Relaxed structures: Cs4RbKBi2

The K and Rb atoms of Cs4RbKBi2 were arranged in different patterns on the sites that they share. All patterns used one cell of 24 atoms with 6 of these sites, and the atoms and the lattice relaxed.

Cs4RbKBi2 (P-6m2), relaxed in HSE06 (VASP):
{"group": "P-6m2", "cell": {"a": 6.456, "c": 12.189}, "sites": [["Bi", "1a", 0, 0, 0], ["Bi", "1f", "2/3", "1/3", 0.5], ["Cs", "2g", 0, 0, 0.3343], ["Cs", "2i", "2/3", "1/3", 0.1659], ["K", "1d", "1/3", "2/3", 0.5], ["Rb", "1c", "1/3", "2/3", 0]]}

Cs4RbKBi2 (P-6m2), relaxed in PBEsol (GPAW):
{"group": "P-6m2", "cell": {"a": 6.36, "c": 11.912}, "sites": [["Bi", "1a", 0, 0, 0], ["Bi", "1f", "2/3", "1/3", 0.5], ["Cs", "2g", 0, 0, 0.3339], ["Cs", "2i", "2/3", "1/3", 0.1663], ["K", "1d", "1/3", "2/3", 0.5], ["Rb", "1c", "1/3", "2/3", 0]]}

Cs4RbKBi2 (P-6m2), relaxed in r2SCAN (VASP):
{"group": "P-6m2", "cell": {"a": 6.46, "c": 12.157}, "sites": [["Bi", "1a", 0, 0, 0], ["Bi", "1f", "2/3", "1/3", 0.5], ["Cs", "2g", 0, 0, 0.3342], ["Cs", "2i", "2/3", "1/3", 0.1657], ["K", "1d", "1/3", "2/3", 0.5], ["Rb", "1c", "1/3", "2/3", 0]]}

Cs4RbKBi2 (P-62m), relaxed in PBEsol (GPAW):
{"group": "P-62m", "cell": {"a": 11.004, "c": 11.914}, "sites": [["Bi", "3f", 0, 0.3277, 0], ["Bi", "3g", 0, 0.6613, 0.5], ["Cs", "6i", 0, 0.3332, 0.3338], ["Cs", "6i", 0, 0.6667, 0.1662], ["K", "1a", 0, 0, 0], ["K", "2d", "1/3", "2/3", 0.5], ["Rb", "1b", 0, 0, 0.5], ["Rb", "2c", "1/3", "2/3", 0]]}

Cs4RbKBi2 (P-62m), relaxed in r2SCAN (VASP):
{"group": "P-62m", "cell": {"a": 11.184, "c": 12.16}, "sites": [["Bi", "3f", 0, 0.3273, 0], ["Bi", "3g", 0, 0.6609, 0.5], ["Cs", "6i", 0, 0.3329, 0.3342], ["Cs", "6i", 0, 0.6664, 0.1658], ["K", "1a", 0, 0, 0], ["K", "2d", "1/3", "2/3", 0.5], ["Rb", "1b", 0, 0, 0.5], ["Rb", "2c", "1/3", "2/3", 0]]}

Cs4RbKBi2 (P-6), relaxed in PBEsol (GPAW):
{"group": "P-6", "cell": {"a": 11.004, "c": 11.915}, "sites": [["Bi", "3j", 0.3388, 0.0056, 0], ["Bi", "3k", 0.0001, 0.6614, 0.5], ["Cs", "6l", 0.3343, 0.0006, 0.3338], ["Cs", "6l", 0.3347, 0.3339, 0.1662], ["K", "1d", "1/3", "2/3", 0.5], ["K", "1e", "2/3", "1/3", 0], ["K", "1f", "2/3", "1/3", 0.5], ["Rb", "1a", 0, 0, 0], ["Rb", "1b", 0, 0, 0.5], ["Rb", "1c", "1/3", "2/3", 0]]}

Cs4RbKBi2 (P-6), relaxed in r2SCAN (VASP):
{"group": "P-6", "cell": {"a": 11.185, "c": 12.162}, "sites": [["Bi", "3j", 0.339, 0.0059, 0], ["Bi", "3k", 0.0002, 0.6612, 0.5], ["Cs", "6l", 0.3343, 0.0007, 0.3342], ["Cs", "6l", 0.3347, 0.3341, 0.1658], ["K", "1d", "1/3", "2/3", 0.5], ["K", "1e", "2/3", "1/3", 0], ["K", "1f", "2/3", "1/3", 0.5], ["Rb", "1a", 0, 0, 0], ["Rb", "1b", 0, 0, 0.5], ["Rb", "1c", "1/3", "2/3", 0]]}
